Relaxed structures: MgIn2Se4

The crystal structure of MgIn2Se4 was changed from R-3m to Fd-3m, I-4 or P-42m. The composition was held, and the atoms and the lattice relaxed within each structure's symmetry.

MgIn2Se4 (R-3m), relaxed in HSE06+D3 (VASP):
{"group": "R-3m", "cell": {"a": 4.067, "c": 40.193}, "sites": [["In", "6c", 0, 0, 0.238], ["Mg", "3a", 0, 0, 0], ["Se", "6c", 0, 0, 0.1252], ["Se", "6c", 0, 0, 0.3001]]}

MgIn2Se4 (Fd-3m), relaxed in HSE06+D3 (VASP):
{"group": "Fd-3m", "origin": 2, "cell": {"a": 11.257}, "sites": [["In", "16d", 0, 0, 0.5], ["Mg", "8a", 0.125, 0.125, 0.125], ["Se", "32e", 0.0071, 0.0071, 0.7429]]}

MgIn2Se4 (Fd-3m), relaxed in rev-vdW-DF2 (VASP):
{"group": "Fd-3m", "origin": 2, "cell": {"a": 11.381}, "sites": [["In", "16d", 0, 0, 0.5], ["Mg", "8a", 0.125, 0.125, 0.125], ["Se", "32e", 0.0069, 0.0069, 0.7431]]}

MgIn2Se4 (Fd-3m), relaxed in r2SCAN+D3(BJ) (VASP):
{"group": "Fd-3m", "origin": 2, "cell": {"a": 11.273}, "sites": [["In", "16d", 0, 0, 0.5], ["Mg", "8a", 0.125, 0.125, 0.125], ["Se", "32e", 0.0067, 0.0067, 0.7433]]}

MgIn2Se4 (I-4), relaxed in HSE06+D3 (VASP):
{"group": "I-4", "cell": {"a": 5.847, "c": 11.589}, "sites": [["In", "2b", 0, 0, 0.5], ["In", "2d", 0, 0.5, 0.75], ["Mg", "2a", 0, 0, 0], ["Se", "8g", 0.2314, 0.2663, 0.1331]]}

MgIn2Se4 (I-4), relaxed in rev-vdW-DF2 (VASP):
{"group": "I-4", "cell": {"a": 5.845, "c": 11.658}, "sites": [["In", "2b", 0, 0, 0.5], ["In", "2d", 0, 0.5, 0.75], ["Mg", "2a", 0, 0, 0], ["Se", "8g", 0.2233, 0.2723, 0.1357]]}

MgIn2Se4 (I-4), relaxed in r2SCAN+D3(BJ) (VASP):
{"group": "I-4", "cell": {"a": 5.828, "c": 11.585}, "sites": [["In", "2b", 0, 0, 0.5], ["In", "2d", 0, 0.5, 0.75], ["Mg", "2a", 0, 0, 0], ["Se", "8g", 0.2284, 0.2678, 0.1338]]}

MgIn2Se4 (P-42m), relaxed in HSE06+D3 (VASP):
{"group": "P-42m", "cell": {"a": 5.783, "c": 5.901}, "sites": [["In", "2f", 0, 0.5, 0.5], ["Mg", "1a", 0, 0, 0], ["Se", "4n", 0.2668, 0.2668, 0.2304]]}

MgIn2Se4 (P-42m), relaxed in rev-vdW-DF2 (VASP):
{"group": "P-42m", "cell": {"a": 5.825, "c": 5.871}, "sites": [["In", "2f", 0, 0.5, 0.5], ["Mg", "1a", 0, 0, 0], ["Se", "4n", 0.2713, 0.2713, 0.2231]]}

MgIn2Se4 (P-42m), relaxed in r2SCAN+D3(BJ) (VASP):
{"group": "P-42m", "cell": {"a": 5.783, "c": 5.87}, "sites": [["In", "2f", 0, 0.5, 0.5], ["Mg", "1a", 0, 0, 0], ["Se", "4n", 0.268, 0.268, 0.2277]]}
